Relaxed structures: TiCuAl4

In TiCuAl4, one Cu atom in 4 was replaced by Li, Fe or Ag. All runs used one cell of 24 atoms, in which the atoms and the lattice relaxed.

Li substituting for Cu in TiCuAl4 (I4/mmm), 1 in 4, relaxed in PBEsol (VASP):
{"group": "I4/mmm", "cell": {"a": 8.923, "c": 11.113}, "sites": [["Al", "16n", 0, 0.25, 0.3768], ["Al", "16n", 0, 0.2521, 0.1288], ["Cu", "2b", 0, 0, 0.5], ["Cu", "4d", 0, 0.5, 0.25], ["Li", "2a", 0, 0, 0], ["Ti", "4c", 0, 0.5, 0], ["Ti", "4e", 0, 0, 0.2528]]}

Fe substituting for Cu in TiCuAl4 (I4/mmm), 1 in 4, spin-polarized, relaxed in PBEsol (VASP):
{"group": "I4/mmm", "cell": {"a": 8.956, "c": 10.841}, "sites": [["Al", "16n", 0, 0.2497, 0.3738], ["Al", "16n", 0, 0.2498, 0.1216], ["Cu", "2b", 0, 0, 0.5], ["Cu", "4d", 0, 0.5, 0.25], ["Fe", "2a", 0, 0, 0], ["Ti", "4c", 0, 0.5, 0], ["Ti", "4e", 0, 0, 0.2413]]}

Ag substituting for Cu in TiCuAl4 (I4/mmm), 1 in 4, relaxed in PBEsol (VASP):
{"group": "I4/mmm", "cell": {"a": 8.98, "c": 11.044}, "sites": [["Ag", "2a", 0, 0, 0], ["Al", "16n", 0, 0.2502, 0.3764], ["Al", "16n", 0, 0.2549, 0.1285], ["Cu", "2b", 0, 0, 0.5], ["Cu", "4d", 0, 0.5, 0.25], ["Ti", "4c", 0, 0.5, 0], ["Ti", "4e", 0, 0, 0.2534]]}
